Relaxed structures: Ti2Co3Ni4Al5

The amount of Li in Ti2Co3Ni4Al5 was varied, by putting it in place of one Ni atom (site 3 of 4) in cells of 28 and 14 atoms. In each cell the atoms and the lattice relaxed.

Ti2Co3Ni4Al5 (P4mm), relaxed in PBEsol (our DFT code):
{"group": "P4mm", "cell": {"a": 2.811, "c": 21.102}, "sites": [["Al", "1b", 0.5, 0.5, 0.0681], ["Al", "1b", 0.5, 0.5, 0.2034], ["Al", "1b", 0.5, 0.5, 0.5021], ["Al", "1b", 0.5, 0.5, 0.7937], ["Al", "1b", 0.5, 0.5, 0.9333], ["Co", "1a", 0, 0, 0.0002], ["Co", "1a", 0, 0, 0.1351], ["Co", "1a", 0, 0, 0.5727], ["Ni", "1a", 0, 0, 0.2721], ["Ni", "1a", 0, 0, 0.4326], ["Ni", "1a", 0, 0, 0.7245], ["Ni", "1a", 0, 0, 0.8647], ["Ti", "1b", 0.5, 0.5, 0.3527], ["Ti", "1b", 0.5, 0.5, 0.6448]]}

Ti2Co3Ni4Al5 (P4mm), relaxed in BEEF-vdW (VASP):
{"group": "P4mm", "cell": {"a": 2.849, "c": 21.368}, "sites": [["Al", "1b", 0.5, 0.5, 0.0679], ["Al", "1b", 0.5, 0.5, 0.2029], ["Al", "1b", 0.5, 0.5, 0.5024], ["Al", "1b", 0.5, 0.5, 0.794], ["Al", "1b", 0.5, 0.5, 0.9334], ["Co", "1a", 0, 0, 0.0002], ["Co", "1a", 0, 0, 0.1348], ["Co", "1a", 0, 0, 0.5727], ["Ni", "1a", 0, 0, 0.2717], ["Ni", "1a", 0, 0, 0.4328], ["Ni", "1a", 0, 0, 0.7249], ["Ni", "1a", 0, 0, 0.8649], ["Ti", "1b", 0.5, 0.5, 0.3525], ["Ti", "1b", 0.5, 0.5, 0.645]]}

Li substituting for Ni (site 3 of 4) in Ti2Co3Ni4Al5 (P4mm), 12.5% Li, relaxed in r2SCAN (our DFT code):
28
Lattice="-2.8442 2.8442 0 -2.8442 -2.8442 0 2.8442 0 20.8967" pbc="T T T"
Co -2.844 0 0.004
Co 0 0 0.011
Al -1.422 -1.422 1.425
Al -1.422 1.422 1.425
Co -2.844 0 2.824
Co 0 0 2.828
Al -1.422 -1.422 4.26
Al -1.422 1.422 4.26
Ni -2.844 0 5.685
Ni 0 0 5.691
Ti -1.422 -1.422 7.373
Ti -1.422 1.422 7.373
Ni -2.844 0 9.037
Ni 0 0 9.058
Al -1.422 -1.422 10.482
Al -1.422 1.422 10.482
Co -2.844 0 11.94
Co 0 0 12.053
Ti -1.422 -1.422 13.447
Ti -1.422 1.422 13.447
Ni -2.844 0 15.046
Li 0 0 15.161
Al -1.422 -1.422 16.597
Al -1.422 1.422 16.597
Ni -2.844 0 18.093
Ni 0 0 18.061
Al -1.422 -1.422 19.498
Al -1.422 1.422 19.498

Li substituting for Ni (site 3 of 4) in Ti2Co3Ni4Al5 (P4mm), 12.5% Li, relaxed in PBEsol (our DFT code):
28
Lattice="-2.8405 2.8405 0 -2.8405 -2.8405 0 2.8405 0 20.8245" pbc="T T T"
Co -2.841 0 0.002
Co 0 0 0.01
Al -1.42 -1.42 1.425
Al -1.42 1.42 1.425
Co -2.841 0 2.826
Co 0 0 2.83
Al -1.42 -1.42 4.257
Al -1.42 1.42 4.257
Ni -2.841 0 5.691
Ni 0 0 5.692
Ti -1.42 -1.42 7.356
Ti -1.42 1.42 7.356
Ni -2.841 0 9.005
Ni 0 0 9.026
Al -1.42 -1.42 10.45
Al -1.42 1.42 10.45
Co -2.841 0 11.914
Co 0 0 12.01
Ti -1.42 -1.42 13.386
Ti -1.42 1.42 13.386
Ni -2.841 0 14.974
Li 0 0 15.083
Al -1.42 -1.42 16.523
Al -1.42 1.42 16.523
Ni -2.841 0 18.019
Ni 0 0 17.983
Al -1.42 -1.42 19.43
Al -1.42 1.42 19.43

Li substituting for Ni (site 3 of 4) in Ti2Co3Ni4Al5 (P4mm), 12.5% Li, relaxed in BEEF-vdW (VASP):
28
Lattice="-2.8741 2.8741 0 -2.8741 -2.8741 0 2.8741 0 21.1384" pbc="T T T"
Co -2.874 0 0.003
Co 0 0 0.01
Al -1.437 -1.437 1.442
Al -1.437 1.437 1.442
Co -2.874 0 2.86
Co 0 0 2.863
Al -1.437 -1.437 4.308
Al -1.437 1.437 4.308
Ni -2.874 0 5.763
Ni 0 0 5.765
Ti -1.437 -1.437 7.461
Ti -1.437 1.437 7.461
Ni -2.874 0 9.141
Ni 0 0 9.163
Al -1.437 -1.437 10.613
Al -1.437 1.437 10.613
Co -2.874 0 12.085
Co 0 0 12.184
Ti -1.437 -1.437 13.594
Ti -1.437 1.437 13.594
Ni -2.874 0 15.227
Li 0 0 15.327
Al -1.437 -1.437 16.782
Al -1.437 1.437 16.782
Ni -2.874 0 18.298
Ni 0 0 18.258
Al -1.437 -1.437 19.728
Al -1.437 1.437 19.728

Li substituting for Ni (site 3 of 4) in Ti2Co3Ni4Al5 (P4mm), 25% Li, spin-polarized, relaxed in r2SCAN (our DFT code):
14
Lattice="2.8092 0 0 0 2.8092 0 0 0 22.6625" pbc="T T T"
Co 0 0 0.308
Al 1.405 1.405 1.737
Co 0 0 3.154
Al 1.405 1.405 4.594
Ni 0 0 6.032
Ti 1.405 1.405 7.781
Ni 0 0 9.525
Al 1.405 1.405 10.989
Co 0 0 12.501
Ti 1.405 1.405 13.978
Li 0 0 16.521
Al 1.405 1.405 18.58
Ni 0 0 20.071
Al 1.405 1.405 21.533

Li substituting for Ni (site 3 of 4) in Ti2Co3Ni4Al5 (P4mm), 25% Li, spin-polarized, relaxed in PBEsol (our DFT code):
14
Lattice="2.7879 0 0 0 2.7879 0 0 0 22.6961" pbc="T T T"
Co 0 0 0.31
Al 1.394 1.394 1.744
Co 0 0 3.179
Al 1.394 1.394 4.624
Ni 0 0 6.088
Ti 1.394 1.394 7.809
Ni 0 0 9.529
Al 1.394 1.394 11.003
Co 0 0 12.51
Ti 1.394 1.394 14.005
Li 0 0 16.508
Al 1.394 1.394 18.573
Ni 0 0 20.082
Al 1.394 1.394 21.56

Li substituting for Ni (site 3 of 4) in Ti2Co3Ni4Al5 (P4mm), 25% Li, spin-polarized, relaxed in BEEF-vdW (VASP):
14
Lattice="2.822 0 0 0 2.822 0 0 0 22.8551" pbc="T T T"
Co 0 0 0.275
Al 1.411 1.411 1.727
Co 0 0 3.179
Al 1.411 1.411 4.643
Ni 0 0 6.125
Ti 1.411 1.411 7.888
Ni 0 0 9.647
Al 1.411 1.411 11.141
Co 0 0 12.659
Ti 1.411 1.411 14.191
Li 0 0 16.626
Al 1.411 1.411 18.631
Ni 0 0 20.161
Al 1.411 1.411 21.664
